KNbTe2 (P-6m2)

This crystal was modelled from NaNbTe2 (P-6m2) by replacing Na by K.

How was it computed?
VASP relaxed the cell in r2SCAN, with PBE PAW potentials (K_sv, Nb_sv, Te), a 450 eV cutoff, Gaussian smearing of 0.02 eV. That geometry also served for the hybrid HSE06 (VASP).

Computing times, on virtual CPUs of a shared Intel Xeon server
Method | k-points | One run
r2SCAN (VASP) | 10×10×4 | not given
TASK (GPAW) | 10×10×4 | 73 s on 2 CPUs
SCAN (GPAW) | 10×10×4 | 2.4 min on 2 CPUs
SCAN0 (VASP) | 5×5×2 | not given
HSE06 (VASP) | 5×5×2 | not given
RPA@r2SCAN (VASP) | n/a | not given
PBEsol+DMFT (w2dynamics) | 14×14×6 | not given
One run is the wall time to compute the 4-atom cell from scratch, at fixed geometry with those k-points, plus any analysis of its bands, orbitals and charges, which differs between methods. The RPA's time for a cell covers about twenty starts of its program, on the primitive cell and several k-meshes, which count as one run. DMFT's k-points and times are for primitive cells, which can have fewer atoms, and one run covers its bands and all the iterations of its loop.

Spin-orbit coupling is left out of the properties listed below, though the crystal holds Te. For the thermal conductivity, force constants were fitted to randomly displaced supercells, with k-meshes of their own, for the phonons' Boltzmann equation with three-phonon, four-phonon and isotope scattering. The crystal is perfect, ordered and at its 0 K volume, and conduction and scattering by electrons are left out. With r2SCAN or PBEsol, half of about 90 measured crystals came within a fifth and nine in ten within a factor of 2, not counting the softest and most anharmonic, for which no value is given. Where no program gave Born charges under r2SCAN, PBEsol's were used, which in eleven tests changed a value by up to 4%. A learned potential lacks long-range dipole forces, and is typically 10 to 25% from DFT.

What does the calculation predict?
Property | Method and value
Band gap (eV) | r2SCAN gives 0.69, HSE06 gives 0.92
Formation energy (eV/atom) | r2SCAN gives −0.772
Volume per atom (Å³) | r2SCAN gives 28.43
Mean lattice thermal conductivity at 300 K (W/(m K)) | r2SCAN gives 4.87

In r2SCAN the gap is indirect; the valence edge is mainly Nb d; the conduction edge is mainly Nb d. SCAN0 typically makes a semiconductor's gap 0.7 eV too wide. The hybrid SCAN0 in the program VASP disagrees on the band gap, giving 1.70 eV. Dynamical mean-field theory (PBEsol+DMFT in w2dynamics; U = 3 eV and J = 0.48 eV on Nb d; a static U of 2 eV on Te p) describes the paramagnet at 600 K. Such results depend on U and J, and a gap is typically 0.6 eV off. The paramagnet is an insulator, whose states are 85% Nb d just below the gap and 73% just above. It has a gap of about 0.6 eV and no large unscreened d moment.

What is known of its stability?
At 0 K, r2SCAN finds no imaginary vibration at the zone centre. The RPA's numerical error is about 5 meV per atom in a crystal with a clear gap and 15 in one without, or at times three times that, so it doesn't resolve smaller differences. In RPA@r2SCAN (VASP), at the r2SCAN geometry, this crystal's formation energy from the elements is −0.779 eV/atom.

Where are the atoms?
The crystal is hexagonal, P-6m2 (No. 187), with a = 3.877 Å, c = 8.738 Å. Its sites are K 1a (0, 0, 0); Nb 1d (1/3, 2/3, 1/2); Te 2i (2/3, 1/3, 0.301).